Computed properties of Na3As (Pm-3m)

Na3As was derived from Cu3N (Pm-3m) by replacing N by As, then replacing Cu by Na.

How was it computed?
HSE06: hybrid DFT (our DFT code), gave the structure
r2SCAN: meta-GGA DFT (our DFT code), relaxed for itself
r2SCAN+SOC: meta-GGA DFT (our DFT code), relaxed for itself

Computing times, on virtual CPUs of a shared AMD EPYC server
Method | k-points | One run
HSE06 (our DFT code) | 7×7×7 | 24 s on 6 CPUs
HSE06 (VASP) | 4×4×4 | not given
r2SCAN (our DFT code) | 7×7×7 | 23 s on 1 CPU
r2SCAN+SOC (our DFT code) | 7×7×7 | 31 s on 1 CPU
One run is the wall time to compute the 4-atom cell from scratch, at fixed geometry with those k-points, plus any analysis of its bands, orbitals and charges, which differs between methods. Semilocal runs correct the energies, forces and stresses of HSE06 (VASP) for a coarse k-mesh, and a single run's time leaves them out.

What does the calculation predict?
Property | HSE06 | r2SCAN | r2SCAN+SOC
Band gap (eV) | 0.84 | 0.56 | 0.56
Formation energy (eV/atom) | −0.346 | −0.392 | −0.392
Volume per atom (Å³) | 44.33 | 44.22 | 44.22
Harmonic-mean electron mass (m_e) | n/a | 0.206 | 0.205

In HSE06 the gap is indirect; the valence edge is mainly As p; the conduction edge is mainly Na s and As s. All-electron LDA in the program Elk disagrees on the band gap, giving 0.26 eV. WC in the program GPAW disagrees on the band gap, giving 0.27 eV. AK13 in the program VASP has no result, as it failed a test of convergence.

What is known of its stability?
At 0 K, PBEsol in the program VASP finds no imaginary vibration at the zone centre, though the machine-learned potential PET-OMAD-S finds a vibration that is very soft or unstable.

Where are the atoms?
The crystal is cubic (Pm-3m). Its primitive cell in JSON:
{"lattice_angstrom": [[5.6181, 0.0, 0.0], [0.0, 5.6181, 0.0], [0.0, 0.0, 5.6181]], "species": ["As", "Na", "Na", "Na"], "fractional": [[0.5, 0.5, 0.5], [0.0, 0.5, 0.5], [0.5, 0.0, 0.5], [0.5, 0.5, 0.0]]}